Relaxed structures: Co2ZrSi2

The amount of Ir in Co2ZrSi2 was varied, by putting it in place of one Co atom in cells of 25 and 10 atoms. In each cell the atoms and the lattice relaxed.

Co2ZrSi2 (I4/mmm), relaxed in rev-vdW-DF2 (VASP):
{"group": "I4/mmm", "cell": {"a": 3.728, "c": 9.625}, "sites": [["Co", "4d", 0, 0.5, 0.25], ["Si", "4e", 0, 0, 0.378], ["Zr", "2a", 0, 0, 0]]}

Co2ZrSi2 (I4/mmm), relaxed in r2SCAN+rVV10 (our DFT code):
{"group": "I4/mmm", "cell": {"a": 3.712, "c": 9.58}, "sites": [["Co", "4d", 0, 0.5, 0.25], ["Si", "4e", 0, 0, 0.3773], ["Zr", "2a", 0, 0, 0]]}

Ir substituting for Co in Co2ZrSi2 (I4/mmm), 10% Ir, relaxed in r2SCAN (our DFT code):
{"group": "I-4", "cell": {"a": 8.372, "c": 9.645}, "sites": [["Co", "2c", 0, 0.5, 0.25], ["Co", "8g", 0.0983, 0.7991, 0.2514], ["Co", "8g", 0.101, 0.8028, 0.7498], ["Ir", "2d", 0, 0.5, 0.75], ["Si", "4e", 0, 0, 0.3777], ["Si", "8g", 0.0999, 0.3002, 0.1235], ["Si", "8g", 0.104, 0.2914, 0.8797], ["Zr", "2a", 0, 0, 0], ["Zr", "8g", 0.0992, 0.2996, 0.499]]}

Ir substituting for Co in Co2ZrSi2 (I4/mmm), 10% Ir, relaxed in PBEsol (our DFT code):
{"group": "I-4", "cell": {"a": 8.337, "c": 9.624}, "sites": [["Co", "2c", 0, 0.5, 0.25], ["Co", "8g", 0.0982, 0.799, 0.2517], ["Co", "8g", 0.1008, 0.8025, 0.7497], ["Ir", "2d", 0, 0.5, 0.75], ["Si", "4e", 0, 0, 0.3782], ["Si", "8g", 0.0998, 0.3001, 0.1231], ["Si", "8g", 0.1043, 0.2909, 0.8803], ["Zr", "2a", 0, 0, 0], ["Zr", "8g", 0.0991, 0.3001, 0.4994]]}

Ir substituting for Co in Co2ZrSi2 (I4/mmm), 10% Ir, relaxed in r2SCAN+rVV10 (our DFT code):
{"group": "I-4", "cell": {"a": 8.354, "c": 9.625}, "sites": [["Co", "2c", 0, 0.5, 0.25], ["Co", "8g", 0.0984, 0.7991, 0.2514], ["Co", "8g", 0.1009, 0.8027, 0.7497], ["Ir", "2d", 0, 0.5, 0.75], ["Si", "4e", 0, 0, 0.3778], ["Si", "8g", 0.0999, 0.3001, 0.1235], ["Si", "8g", 0.1041, 0.2913, 0.8799], ["Zr", "2a", 0, 0, 0], ["Zr", "8g", 0.0991, 0.2997, 0.499]]}

Ir substituting for Co in Co2ZrSi2 (I4/mmm), 10% Ir, relaxed in HSE06 (our DFT code):
{"group": "I-4", "cell": {"a": 8.347, "c": 9.583}, "sites": [["Co", "2c", 0, 0.5, 0.25], ["Co", "8g", 0.0984, 0.7993, 0.2515], ["Co", "8g", 0.1009, 0.8027, 0.7496], ["Ir", "2d", 0, 0.5, 0.75], ["Si", "4e", 0, 0, 0.3764], ["Si", "8g", 0.0998, 0.3, 0.1251], ["Si", "8g", 0.104, 0.2912, 0.8789], ["Zr", "2a", 0, 0, 0], ["Zr", "8g", 0.099, 0.2999, 0.4989]]}

Ir substituting for Co in Co2ZrSi2 (I4/mmm), 25% Ir, relaxed in r2SCAN (our DFT code):
10
Lattice="3.7802 3.7802 0 -3.781 3.781 0 1.8905 -1.8905 4.8514" pbc="T T T"
Zr 0.01 3.791 0
Zr 3.77 3.77 0
Si -1.82 1.892 1.172
Si 1.82 1.889 1.172
Co 1.89 0 2.426
Co 0 1.89 2.426
Ir 3.78 1.89 2.426
Co 1.89 3.78 2.426
Si 0.002 0.07 3.679
Si -0.002 3.71 3.679

Ir substituting for Co in Co2ZrSi2 (I4/mmm), 25% Ir, relaxed in PBEsol (our DFT code):
10
Lattice="3.7641 3.7641 0 -3.7654 3.7654 0 1.8827 -1.8827 4.8379" pbc="T T T"
Zr 0.013 3.779 0
Zr 3.75 3.75 0
Si -1.809 1.884 1.165
Si 1.808 1.881 1.165
Co 1.882 0 2.419
Co 0 1.882 2.419
Ir 3.764 1.882 2.419
Co 1.882 3.764 2.419
Si 0.002 0.074 3.673
Si -0.002 3.691 3.673

Ir substituting for Co in Co2ZrSi2 (I4/mmm), 25% Ir, relaxed in rev-vdW-DF2 (VASP):
10
Lattice="3.79 3.79 0 -3.7915 3.7915 0 1.8957 -1.8957 4.8583" pbc="T T T"
Zr 0.014 3.805 0
Zr 3.776 3.776 0
Si -1.82 1.897 1.167
Si 1.819 1.894 1.167
Co 1.895 0 2.429
Co 0 1.895 2.429
Ir 3.79 1.895 2.429
Co 1.895 3.79 2.429
Si 0.001 0.076 3.692
Si -0.002 3.715 3.692

Ir substituting for Co in Co2ZrSi2 (I4/mmm), 25% Ir, relaxed in r2SCAN+rVV10 (our DFT code):
10
Lattice="3.7723 3.7723 0 -3.7727 3.7727 0 1.8864 -1.8864 4.8405" pbc="T T T"
Zr 0.011 3.783 0
Zr 3.761 3.761 0
Si -1.815 1.888 1.169
Si 1.815 1.885 1.169
Co 1.886 0 2.42
Co 0 1.886 2.42
Ir 3.772 1.886 2.42
Co 1.886 3.772 2.42
Si 0.002 0.071 3.672
Si -0.002 3.701 3.672

Ir substituting for Co in Co2ZrSi2 (I4/mmm), 25% Ir, relaxed in HSE06 (our DFT code):
10
Lattice="3.7704 3.7704 0 -3.7712 3.7712 0 1.8856 -1.8856 4.8223" pbc="T T T"
Zr 0.011 3.783 0
Zr 3.758 3.758 0
Si -1.813 1.889 1.175
Si 1.813 1.882 1.175
Co 1.885 0 2.411
Co 0 1.885 2.411
Ir 3.771 1.885 2.411
Co 1.885 3.771 2.411
Si 0.003 0.072 3.648
Si -0.004 3.699 3.648
